Relaxed structures: MgZn2O3

Films of MgZn2O3 with (11-20) faces were cut to different thicknesses. Each has the bulk's composition, and bare surfaces. Indices refer to the conventional cell of the ordered crystal (P-3m1). On the cubic axes of the simpler crystal in which Mg and Zn aren't told apart, (11-20) is of the type {110}. The in-plane lattice was held at the bulk's, and all atoms relaxed.

MgZn2O3 (P-3m1), relaxed in r2SCAN+D3(BJ):
{"group": "P-3m1", "cell": {"a": 2.994, "c": 7.312}, "sites": [["Mg", "1a", 0, 0, 0], ["O", "1b", 0, 0, 0.5], ["O", "2d", "1/3", "2/3", 0.8388], ["Zn", "2d", "1/3", "2/3", 0.3316]]}

The (11-20) surface of MgZn2O3 (P-3m1), 4.5 Å film, relaxed in HSE06:
18
Lattice="7.3505 0 0 0 5.21 0 0 0 16.0087" pbc="T T F"
O 1.245 0.809 6.546
O 3.675 2.605 6.549
O 6.105 4.401 6.546
Zn 4.906 0.833 6.596
Mg 0 2.605 6.602
Zn 2.445 4.377 6.596
Mg 0 0 8.004
O 3.675 0 8.004
Zn 2.451 1.739 8.004
O 6.198 1.741 8.004
O 1.152 3.469 8.004
Zn 4.899 3.471 8.004
Zn 4.906 0.833 9.413
Mg 0 2.605 9.407
Zn 2.445 4.377 9.413
O 1.245 0.809 9.463
O 3.675 2.605 9.459
O 6.105 4.401 9.463

The (11-20) surface of MgZn2O3 (P-3m1), 4.5 Å film, relaxed in PBEsol:
18
Lattice="7.3339 0 0 0 5.2113 0 0 0 16.0087" pbc="T T F"
O 1.252 0.808 6.544
O 6.082 4.404 6.544
Zn 4.886 0.834 6.589
Mg 0 2.606 6.574
O 3.667 2.606 6.568
Zn 2.447 4.378 6.589
Mg 0 0 8.004
O 3.667 0 8.004
Zn 2.437 1.739 8.004
O 6.186 1.742 8.004
O 1.147 3.469 8.004
Zn 4.897 3.473 8.004
Zn 4.886 0.834 9.42
Mg 0 2.606 9.435
O 3.667 2.606 9.441
Zn 2.447 4.378 9.42
O 1.252 0.808 9.465
O 6.082 4.404 9.465

The (11-20) surface of MgZn2O3 (P-3m1), 4.5 Å film, relaxed in r2SCAN:
18
Lattice="7.3417 0 0 0 5.2066 0 0 0 16.0087" pbc="T T F"
O 1.251 0.802 6.548
O 6.091 4.405 6.548
Zn 4.892 0.834 6.591
Mg 0 2.603 6.587
O 3.671 2.603 6.558
Zn 2.45 4.372 6.591
Mg 0 0 8.004
O 3.671 0 8.004
Zn 2.445 1.736 8.004
O 6.193 1.742 8.004
O 1.149 3.465 8.004
Zn 4.897 3.47 8.004
Zn 4.892 0.834 9.417
Mg 0 2.603 9.422
Zn 2.45 4.372 9.417
O 1.251 0.802 9.461
O 3.671 2.603 9.45
O 6.091 4.405 9.461

The (11-20) surface of MgZn2O3 (P-3m1), 4.5 Å film, relaxed in r2SCAN+D3(BJ):
18
Lattice="7.3115 0 0 0 5.1851 0 0 0 16.0087" pbc="T T F"
O 1.245 0.8 6.544
O 6.067 4.385 6.544
Zn 4.87 0.833 6.586
Mg 0 2.593 6.584
O 3.656 2.593 6.554
Zn 2.442 4.352 6.586
Mg 0 0 8.004
O 3.656 0 8.004
Zn 2.433 1.729 8.004
O 6.166 1.735 8.004
O 1.146 3.45 8.004
Zn 4.879 3.456 8.004
Zn 4.87 0.833 9.422
Mg 0 2.593 9.425
Zn 2.442 4.352 9.422
O 1.245 0.8 9.465
O 3.656 2.593 9.455
O 6.067 4.385 9.465

The (11-20) surface of MgZn2O3 (P-3m1), 6.0 Å film, relaxed in HSE06:
24
Lattice="7.3505 0 0 0 5.21 0 0 0 17.5131" pbc="T T F"
O 3.675 2.605 6.516
O 1.219 0.84 6.553
Mg 0 2.605 6.626
O 6.131 4.37 6.553
Zn 4.924 0.821 6.675
Zn 2.426 4.389 6.675
Zn 2.451 1.755 7.829
Zn 4.899 3.455 7.829
Mg 0 0 7.918
O 6.181 1.738 7.949
O 1.169 3.472 7.949
O 3.675 0 7.998
O 3.675 2.605 9.516
O 1.169 0.867 9.564
Mg 0 2.605 9.595
O 6.181 4.343 9.564
Zn 4.899 0.85 9.684
Zn 2.451 4.36 9.684
Zn 2.426 1.784 10.838
Zn 4.924 3.426 10.838
Mg 0 0 10.888
O 3.675 0 10.998
O 6.131 1.765 10.96
O 1.219 3.445 10.96

The (11-20) surface of MgZn2O3 (P-3m1), 6.0 Å film, relaxed in PBEsol:
24
Lattice="7.3339 0 0 0 5.2113 0 0 0 17.5131" pbc="T T F"
O 1.23 0.827 6.55
O 3.667 2.606 6.522
O 6.104 4.384 6.55
Mg 0 2.606 6.592
Zn 4.9 0.822 6.677
Zn 2.434 4.39 6.677
Zn 2.442 1.756 7.837
Zn 4.892 3.456 7.837
Mg 0 0 7.928
O 6.17 1.744 7.948
O 1.164 3.467 7.948
O 3.667 0 8.024
O 3.667 2.606 9.489
O 1.164 0.862 9.565
Mg 0 2.606 9.585
O 6.17 4.35 9.565
Zn 4.892 0.85 9.676
Zn 2.442 4.361 9.676
Zn 2.434 1.784 10.837
Zn 4.9 3.427 10.837
Mg 0 0 10.921
O 3.667 0 10.991
O 6.104 1.779 10.964
O 1.23 3.433 10.964

The (11-20) surface of MgZn2O3 (P-3m1), 6.0 Å film, relaxed in r2SCAN:
24
Lattice="7.3417 0 0 0 5.2066 0 0 0 17.5131" pbc="T T F"
O 3.671 2.603 6.525
O 1.227 0.832 6.558
Mg 0 2.603 6.607
O 6.115 4.374 6.558
Zn 4.908 0.822 6.672
Zn 2.433 4.385 6.672
Zn 2.446 1.754 7.842
Zn 4.896 3.452 7.842
Mg 0 0 7.925
O 6.176 1.738 7.95
O 1.166 3.468 7.95
O 3.671 0 8.014
O 3.671 2.603 9.499
O 1.166 0.865 9.563
Mg 0 2.603 9.588
O 6.176 4.342 9.563
Zn 4.896 0.849 9.671
Zn 2.446 4.358 9.671
Zn 2.433 1.782 10.841
Zn 4.908 3.425 10.841
Mg 0 0 10.906
O 3.671 0 10.988
O 6.115 1.771 10.955
O 1.227 3.436 10.955

The (11-20) surface of MgZn2O3 (P-3m1), 6.0 Å film, relaxed in r2SCAN+D3(BJ):
24
Lattice="7.3115 0 0 0 5.1851 0 0 0 17.5131" pbc="T T F"
O 3.656 2.593 6.523
O 1.223 0.828 6.554
Mg 0 2.593 6.606
O 6.089 4.357 6.554
Zn 4.884 0.822 6.666
Zn 2.427 4.364 6.666
Mg 0 0 7.927
Zn 2.434 1.746 7.851
Zn 4.877 3.439 7.851
O 3.656 0 8.018
O 6.149 1.731 7.954
O 1.162 3.454 7.954
O 3.656 2.593 9.496
O 1.162 0.862 9.559
Mg 0 2.593 9.586
O 6.149 4.324 9.559
Zn 4.877 0.847 9.662
Zn 2.434 4.338 9.662
Zn 2.427 1.771 10.847
Zn 4.884 3.414 10.847
Mg 0 0 10.907
O 3.656 0 10.99
O 6.089 1.764 10.959
O 1.223 3.421 10.959

The (11-20) surface of MgZn2O3 (P-3m1), 7.5 Å film, relaxed in HSE06:
30
Lattice="7.3505 0 0 0 5.21 0 0 0 19.0175" pbc="T T F"
O 3.675 2.605 6.549
O 1.233 0.83 6.551
Zn 4.914 0.828 6.633
Mg 0 2.605 6.621
Zn 2.437 4.382 6.633
O 6.117 4.38 6.551
Mg 0 0 7.95
Zn 2.445 1.743 7.916
Zn 4.906 3.467 7.916
O 3.675 0 8.001
O 6.182 1.733 7.97
O 1.169 3.477 7.97
O 1.187 0.856 9.509
Zn 4.912 0.864 9.509
Mg 0 2.605 9.509
O 3.675 2.605 9.509
Zn 2.439 4.346 9.509
O 6.163 4.354 9.509
O 3.675 0 11.016
O 6.182 1.733 11.047
O 1.169 3.477 11.047
Mg 0 0 11.068
Zn 2.445 1.743 11.102
Zn 4.906 3.467 11.102
Zn 4.914 0.828 12.384
Mg 0 2.605 12.397
Zn 2.437 4.382 12.384
O 1.233 0.83 12.467
O 3.675 2.605 12.468
O 6.117 4.38 12.467

The (11-20) surface of MgZn2O3 (P-3m1), 7.5 Å film, relaxed in PBEsol:
30
Lattice="7.3339 0 0 0 5.2113 0 0 0 19.0175" pbc="T T F"
O 1.245 0.818 6.544
O 6.089 4.393 6.544
Zn 4.889 0.829 6.631
Mg 0 2.606 6.588
O 3.667 2.606 6.564
Zn 2.445 4.382 6.631
Mg 0 0 7.947
Zn 2.435 1.741 7.924
Zn 4.899 3.47 7.924
O 3.667 0 8.019
O 6.17 1.737 7.968
O 1.164 3.475 7.968
O 1.187 0.854 9.509
Zn 4.902 0.869 9.509
Mg 0 2.606 9.509
O 3.667 2.606 9.509
Zn 2.432 4.342 9.509
O 6.147 4.357 9.509
O 3.667 0 10.998
O 6.17 1.737 11.05
O 1.164 3.475 11.05
Mg 0 0 11.07
Zn 2.435 1.741 11.093
Zn 4.899 3.47 11.093
Zn 4.889 0.829 12.387
Mg 0 2.606 12.43
Zn 2.445 4.382 12.387
O 1.245 0.818 12.473
O 3.667 2.606 12.453
O 6.089 4.393 12.473

The (11-20) surface of MgZn2O3 (P-3m1), 7.5 Å film, relaxed in r2SCAN:
30
Lattice="7.3417 0 0 0 5.2066 0 0 0 19.0175" pbc="T T F"
O 1.241 0.823 6.554
Zn 4.898 0.829 6.631
Mg 0 2.603 6.603
O 3.671 2.603 6.562
Zn 2.444 4.378 6.631
O 6.1 4.384 6.554
Zn 2.44 1.741 7.925
Zn 4.902 3.466 7.925
Mg 0 0 7.95
O 3.671 0 8.014
O 6.176 1.733 7.97
O 1.166 3.473 7.97
O 1.185 0.856 9.509
Zn 4.906 0.865 9.509
Mg 0 2.603 9.509
O 3.671 2.603 9.509
Zn 2.435 4.342 9.509
O 6.157 4.351 9.509
O 3.671 0 11.004
O 6.176 1.733 11.047
O 1.166 3.473 11.047
Mg 0 0 11.067
Zn 2.44 1.741 11.092
Zn 4.902 3.466 11.092
Zn 4.898 0.829 12.387
Mg 0 2.603 12.415
Zn 2.444 4.378 12.387
O 1.241 0.823 12.464
O 3.671 2.603 12.455
O 6.1 4.384 12.464

The (11-20) surface of MgZn2O3 (P-3m1), 7.5 Å film, relaxed in r2SCAN+D3(BJ):
30
Lattice="7.3115 0 0 0 5.1851 0 0 0 19.0175" pbc="T T F"
O 1.236 0.819 6.552
Zn 4.875 0.828 6.628
Mg 0 2.593 6.603
O 3.656 2.593 6.56
Zn 2.437 4.357 6.628
O 6.076 4.366 6.552
Zn 2.429 1.733 7.931
Zn 4.883 3.452 7.931
Mg 0 0 7.953
O 3.656 0 8.017
O 6.15 1.726 7.974
O 1.162 3.459 7.974
O 1.179 0.853 9.509
Zn 4.888 0.862 9.509
Mg 0 2.593 9.509
O 3.656 2.593 9.509
Zn 2.424 4.323 9.509
O 6.133 4.332 9.509
O 3.656 0 11
O 6.15 1.726 11.043
O 1.162 3.459 11.043
Mg 0 0 11.064
Zn 2.429 1.733 11.086
Zn 4.883 3.452 11.086
Zn 4.875 0.828 12.389
Mg 0 2.593 12.415
Zn 2.437 4.357 12.389
O 1.236 0.819 12.465
O 3.656 2.593 12.458
O 6.076 4.366 12.465

The (11-20) surface of MgZn2O3 (P-3m1), 9.0 Å film, relaxed in r2SCAN+D3(BJ):
36
Lattice="7.3115 0 0 0 5.1851 0 0 0 20.5219" pbc="T T F"
O 1.23 0.823 6.555
Mg 0 2.593 6.605
O 3.656 2.593 6.551
O 6.081 4.362 6.555
Zn 4.878 0.824 6.651
Zn 2.434 4.361 6.651
Mg 0 0 7.945
Zn 2.43 1.737 7.898
Zn 4.881 3.448 7.898
O 3.656 0 8.029
O 6.149 1.728 7.967
O 1.162 3.457 7.967
O 1.176 0.858 9.526
Mg 0 2.593 9.532
O 3.656 2.593 9.51
O 6.135 4.327 9.526
Zn 4.887 0.86 9.579
Zn 2.424 4.325 9.579
Zn 2.424 1.732 10.943
Zn 4.887 3.453 10.943
Mg 0 0 10.99
O 3.656 0 11.012
O 6.135 1.734 10.996
O 1.176 3.451 10.996
O 3.656 2.593 12.493
O 1.162 0.865 12.554
Zn 4.881 0.856 12.624
Mg 0 2.593 12.577
Zn 2.43 4.329 12.624
O 6.149 4.32 12.554
Mg 0 0 13.917
Zn 2.434 1.768 13.871
Zn 4.878 3.417 13.871
O 3.656 0 13.971
O 6.081 1.77 13.967
O 1.23 3.415 13.967
